Relaxed structures: ZnF2

Biaxial strain was applied to ZnF2 in the (001) plane. Positive strain is tensile. The atoms and the rest of the lattice relaxed, so that the only stress is the imposed one.

ZnF2 (P42/mnm), relaxed in PBEsol (VASP):
{"group": "P4_2/mnm", "cell": {"a": 4.721, "c": 3.138}, "sites": [["F", "4f", 0.1962, 0.8038, 0.5], ["Zn", "2a", 0, 0, 0]]}

ZnF2 (P42/mnm), relaxed in PBEsol+D3 (SIESTA):
{"group": "P4_2/mnm", "cell": {"a": 4.663, "c": 3.164}, "sites": [["F", "4f", 0.1962, 0.8038, 0.5], ["Zn", "2a", 0, 0, 0]]}

ZnF2 (P42/mnm), +1% biaxial strain in the (001) plane, relaxed in PBEsol (VASP):
{"group": "P4_2/mnm", "cell": {"a": 4.768, "c": 3.109}, "sites": [["F", "4f", 0.1962, 0.8038, 0.5], ["Zn", "2a", 0, 0, 0]]}

ZnF2 (P42/mnm), +1% biaxial strain in the (001) plane, relaxed in PBEsol+D3 (SIESTA):
{"group": "P4_2/mnm", "cell": {"a": 4.71, "c": 3.131}, "sites": [["F", "4f", 0.1962, 0.8038, 0.5], ["Zn", "2a", 0, 0, 0]]}

ZnF2 (P42/mnm), +2% biaxial strain in the (001) plane, relaxed in PBEsol (VASP):
{"group": "P4_2/mnm", "cell": {"a": 4.815, "c": 3.083}, "sites": [["F", "4f", 0.1959, 0.8041, 0.5], ["Zn", "2a", 0, 0, 0]]}

ZnF2 (P42/mnm), +2% biaxial strain in the (001) plane, relaxed in PBEsol+D3 (SIESTA):
{"group": "P4_2/mnm", "cell": {"a": 4.757, "c": 3.105}, "sites": [["F", "4f", 0.1963, 0.8037, 0.5], ["Zn", "2a", 0, 0, 0]]}

ZnF2 (P42/mnm), +3% biaxial strain in the (001) plane, relaxed in PBEsol (VASP):
{"group": "P4_2/mnm", "cell": {"a": 4.863, "c": 3.058}, "sites": [["F", "4f", 0.1953, 0.8047, 0.5], ["Zn", "2a", 0, 0, 0]]}

ZnF2 (P42/mnm), +3% biaxial strain in the (001) plane, relaxed in PBEsol+D3 (SIESTA):
{"group": "P4_2/mnm", "cell": {"a": 4.803, "c": 3.077}, "sites": [["F", "4f", 0.1965, 0.8035, 0.5], ["Zn", "2a", 0, 0, 0]]}

ZnF2 (P42/mnm), +3% biaxial strain in the (001) plane, other dimensions held, relaxed in PBEsol (VASP):
{"group": "P4_2/mnm", "cell": {"a": 4.863, "c": 3.138}, "sites": [["F", "4f", 0.1935, 0.8065, 0.5], ["Zn", "2a", 0, 0, 0]]}

ZnF2 (P42/mnm), +3% biaxial strain in the (001) plane, other dimensions held, relaxed in PBEsol+D3 (SIESTA):
{"group": "P4_2/mnm", "cell": {"a": 4.803, "c": 3.164}, "sites": [["F", "4f", 0.1942, 0.8058, 0.5], ["Zn", "2a", 0, 0, 0]]}
